Relaxed structures: Ni2GaS3

One point defect at a time was put into Ni2GaS3: S vacancy (site 3 of 3); S-on-Ni antisite (site 1 of 2); Ga-on-Ni antisite (site 2 of 2). The perfect cell has 36 atoms. Its lattice was held, and the atoms relaxed.

A neutral S vacancy (site 3 of 3) in Ni2GaS3 (Cc), 36-atom cell, relaxed in r2SCAN:
35
Lattice="1.0629 -5.4449 5.8978 1.0629 5.4449 5.8978 -8.4416 0 5.9122" pbc="T T T"
S -0.178 0.795 2.289
Ni -1.097 -0.907 3.538
S -4.125 0.962 5.141
S -1 2.519 5.157
Ga 0.359 -0.911 5.614
Ni -1.966 -2.24 5.68
Ni -1.862 0.406 5.664
Ga -5.305 -0.928 5.801
Ni 1.063 -4.56 5.981
Ni 1.018 2.779 5.997
S -2.06 -2.554 7.942
S -2.171 0.859 7.909
S -5.285 2.826 8.032
S 1.014 -0.986 8.063
S -5.283 -0.936 8.135
S 1.002 2.888 8.214
S -2.064 4.463 8.238
Ga -3.197 -4.456 8.721
Ni -3.139 -0.874 8.84
Ga -0.045 0.921 8.808
Ni -3.22 2.611 8.772
Ni -0.094 -2.782 8.861
Ni -6.409 -2.727 8.877
Ga -6.421 0.979 8.861
S -3.27 -0.914 11.037
S -3.045 2.677 10.985
S -6.448 4.556 11.006
S -6.433 -2.768 11.056
S -0.024 1.024 11.123
S -6.382 0.927 11.157
Ni -4.36 -2.738 11.74
Ga -1.067 -1.001 11.796
Ni -4.197 0.951 11.751
S -4.342 0.921 13.941
Ni -5.321 -0.887 14.699

A neutral S vacancy (site 3 of 3) in Ni2GaS3 (Cc), 36-atom cell, relaxed in PBEsol:
35
Lattice="1.0513 -5.4127 5.8649 1.0513 5.4127 5.8649 -8.3798 0 5.8847" pbc="T T T"
S -0.197 0.797 2.269
Ni -1.095 -0.894 3.456
S -4.083 0.97 5.131
S -0.981 2.485 5.13
Ga 0.298 -0.916 5.572
Ni -1.886 0.483 5.648
Ni -1.961 -2.294 5.656
Ga -5.271 -0.935 5.771
Ni 1.054 -4.536 5.951
Ni 1.012 2.754 5.971
S -2.03 -2.521 7.876
S -2.174 0.857 7.858
S 1.008 -1.006 8.024
S -5.226 2.827 7.98
S -5.232 -0.95 8.113
S 1.006 2.899 8.164
S -2.035 4.415 8.223
Ga -3.178 -4.425 8.67
Ni -3.19 2.595 8.73
Ni -0.097 -2.76 8.824
Ni -6.356 -2.707 8.841
Ni -3.117 -0.873 8.787
Ga -0.039 0.921 8.757
Ga -6.367 0.98 8.819
S -3.018 2.627 10.921
S -6.435 4.521 10.939
S -6.38 -2.758 11.006
S -3.272 -0.908 10.967
S -6.341 0.926 11.124
S -0.002 1.063 11.081
Ni -4.317 -2.729 11.672
Ga -1.061 -0.984 11.736
Ni -4.187 0.939 11.691
S -4.347 0.916 13.867
Ni -5.293 -0.89 14.619

A neutral S-on-Ni antisite (site 1 of 2) in Ni2GaS3 (Cc), 36-atom cell, relaxed in r2SCAN:
36
Lattice="1.0629 -5.4449 5.8978 1.0629 5.4449 5.8978 -8.4416 0 5.9122" pbc="T T T"
S -0.124 0.837 2.173
Ni -1.099 -0.922 2.987
S -1.007 2.597 5.128
S -1.221 -1.002 5.167
S -4.219 1.014 5.25
Ga 0.965 -0.999 5.85
Ni 0.985 -4.526 5.931
Ni -2.411 -2.727 5.921
Ga -5.499 -0.782 5.854
Ni -2.101 0.878 5.868
Ni 1.034 2.662 5.905
S -2.229 0.86 8.016
S -2.119 4.532 8.05
S -2.05 -2.652 8.106
S -5.304 -1.032 8.118
S -5.372 2.739 8.07
S 1.034 2.826 8.061
S 0.997 -1.003 8.164
Ni -3.255 2.694 8.533
Ga -3.26 -4.485 8.839
Ni -3.172 -0.931 8.776
Ga -0.072 0.953 8.767
Ni -6.466 -2.78 8.882
Ni -0.038 -2.83 8.857
Ga -6.418 0.857 8.874
S -3.173 3.046 10.598
S -3.258 -1.062 10.886
S -6.339 -2.855 11.044
S -6.325 0.853 11.132
S -0.034 0.99 11.061
S -6.594 4.532 11.084
Ga -1.116 -0.973 11.635
Ni -4.302 -2.674 11.807
S -3.225 1.592 12.015
S -4.432 0.793 14.297
Ni -5.357 -1.024 14.85

A neutral S-on-Ni antisite (site 1 of 2) in Ni2GaS3 (Cc), 36-atom cell, relaxed in PBEsol:
36
Lattice="1.0513 -5.4127 5.8649 1.0513 5.4127 5.8649 -8.3798 0 5.8847" pbc="T T T"
S -0.15 0.843 2.166
Ni -1.086 -0.915 2.983
S -1.253 -1.004 5.136
S -0.989 2.557 5.093
S -4.186 1.02 5.226
Ga 0.944 -0.985 5.802
Ga -5.466 -0.79 5.825
Ni -2.095 0.867 5.831
Ni 0.987 -4.49 5.904
Ni -2.392 -2.74 5.886
Ni 1.037 2.64 5.862
S -2.232 0.855 7.967
S -5.327 2.75 8.011
S 1.026 2.833 7.999
S -2.086 4.477 8.033
S -2.04 -2.611 8.055
S -5.252 -1.033 8.091
S 0.988 -1.003 8.122
Ni -3.235 2.682 8.498
Ni -3.16 -0.915 8.749
Ga -0.073 0.959 8.72
Ga -3.231 -4.461 8.783
Ni -0.047 -2.793 8.808
Ni -6.419 -2.747 8.817
Ga -6.373 0.866 8.828
S -3.172 2.975 10.56
S -3.256 -1.028 10.85
S -6.296 -2.842 10.963
S -0.019 1.006 11.024
S -6.574 4.511 11.009
S -6.246 0.863 11.093
Ga -1.094 -0.974 11.578
Ni -4.287 -2.661 11.729
S -3.183 1.487 12.003
S -4.432 0.807 14.185
Ni -5.331 -1.005 14.752

A neutral Ga-on-Ni antisite (site 2 of 2) in Ni2GaS3 (Cc), 36-atom cell, relaxed in r2SCAN:
36
Lattice="1.0629 -5.4449 5.8978 1.0629 5.4449 5.8978 -8.4416 0 5.9122" pbc="T T T"
S -0.162 0.882 2.156
Ni -1.064 -0.888 2.989
S -1.211 -0.871 5.136
S -1.058 2.631 5.075
S -4.226 0.98 5.223
Ga -5.36 -0.972 5.746
Ni 0.98 2.694 5.841
Ni 1.044 -4.583 5.89
Ni -2.182 -2.685 5.874
Ga 0.941 -0.9 5.854
Ni -2.101 0.94 5.938
S -2.082 -2.616 8.038
S 0.961 2.796 8.03
S -5.265 -0.906 8.098
S -2.266 0.89 8.095
S -5.261 2.82 8.072
S -2.114 4.49 8.146
S 1.066 -0.961 8.153
Ga -3.151 -4.467 8.816
Ni -0.056 -2.749 8.808
Ga -0.114 0.9 8.819
Ga -6.451 1.008 8.782
Ni -3.229 2.71 8.831
Ga -6.414 -2.77 8.853
Ni -3.153 -0.939 8.874
S -3.262 -0.883 11.017
S -3.14 2.615 10.997
S -6.5 4.508 11.046
S -6.325 -2.791 11.137
S -6.319 0.947 11.075
S -0.005 0.967 11.106
Ga -1.102 -0.96 11.738
Ni -4.234 -2.658 11.789
Ni -4.222 0.91 11.762
S -4.259 0.833 13.95
Ni -5.279 -0.922 14.797

A neutral Ga-on-Ni antisite (site 2 of 2) in Ni2GaS3 (Cc), 36-atom cell, relaxed in PBEsol:
36
Lattice="1.0513 -5.4127 5.8649 1.0513 5.4127 5.8649 -8.3798 0 5.8847" pbc="T T T"
S -0.195 0.881 2.144
Ni -1.06 -0.884 2.98
S -1.044 2.599 5.037
S -1.232 -0.865 5.111
S -4.175 0.991 5.21
Ga -5.323 -0.966 5.704
Ni -2.163 -2.678 5.838
Ga 0.929 -0.892 5.816
Ni 0.967 2.665 5.814
Ni 1.03 -4.553 5.863
Ni -2.086 0.94 5.918
S -2.059 -2.58 7.982
S -5.219 2.82 8.017
S 0.935 2.795 7.975
S 1.073 -0.968 8.119
S -5.207 -0.9 8.057
S -2.281 0.884 8.056
S -2.088 4.446 8.118
Ga -6.412 1.001 8.726
Ga -3.122 -4.435 8.769
Ga -6.37 -2.754 8.808
Ni -0.056 -2.718 8.757
Ni -3.141 -0.94 8.831
Ga -0.119 0.892 8.77
Ni -3.212 2.701 8.778
S -3.109 2.585 10.926
S -3.268 -0.876 10.96
S -6.261 0.956 11.024
S -6.483 4.476 10.991
S -6.275 -2.791 11.093
S 0 0.973 11.06
Ni -4.208 -2.653 11.722
Ga -1.101 -0.958 11.674
Ni -4.195 0.914 11.704
S -4.238 0.81 13.866
Ni -5.239 -0.917 14.724
